Hexagonal YZrNi4Ga2 from first principles

YZrNi4Ga2 was modelled from LaZrNi4Ga2 (P-6m2) by replacing La by Y.

Method
We optimised the atoms and lattice with plane-wave r2SCAN, keeping the symmetry. For comparison we relaxed it with the hybrid HSE06 and PBEsol.

Computing times, on virtual CPUs of a shared AMD EPYC server
Method | k-points | One run
r2SCAN | 11×11×4 | 73 s on 1 CPU
PBEsol | 11×11×4 | 57 s on 1 CPU
r2SCAN+rVV10 | 11×11×4 | 48 s on 1 CPU
HSE06 | 9×9×3 | 69 s on 4 CPUs
One run is the wall time to compute the 8-atom cell from scratch, at fixed geometry with those k-points, plus any analysis of its bands, orbitals and charges, which differs between methods.

The properties listed below are for a state with no moment on Ni. The resistivity is only the part that phonons cause in a perfect, ordered crystal, by the Boltzmann equation with harmonic phonons and no thermal expansion. In tests, half of 74 compounds measured 1.1 to 2 times r2SCAN's value, or 1.2 to 2.1 times PBEsol's, in part from their defects. A quarter measured more, carbides often several times as much, and a few about a third less than was computed. The mean over directions is the inverse of the mean conductivity, and is near a polycrystal's value. HSE06 tends to make a metal's bands too wide and its moments too large, so a GGA is often nearer to measurement.

Structure
The crystal is hexagonal (P-6m2). Its primitive cell in POSCAR format:
YZrNi4Ga2
1.0
4.0845 0 0
-2.0422 3.5373 0
0 0 8.4432
Ni Ga Zr Y
4 2 1 1
Direct
0 0 0.3417
0 0 0.6583
0.3333 0.6667 0.1916
0.3333 0.6667 0.8084
0.6667 0.3333 0.2601
0.6667 0.3333 0.7399
0.3333 0.6667 0.5
0 0 0

Properties
Property | Method and value
Formation energy (eV/atom) | r2SCAN gives −0.574, HSE06 gives −0.597, PBEsol gives −0.590
Volume per atom (Å³) | r2SCAN gives 15.25, HSE06 gives 15.26, PBEsol gives 14.95
Resistivity from phonons at 300 K (mean over directions), in μΩ cm | r2SCAN gives 25.9, PBEsol gives 23.7
Bulk modulus (GPa) | PBEsol gives 133

It has no band gap in r2SCAN. It has none in HSE06 either.

Stability
At 0 K, r2SCAN finds no imaginary vibration in a supercell of 256 atoms.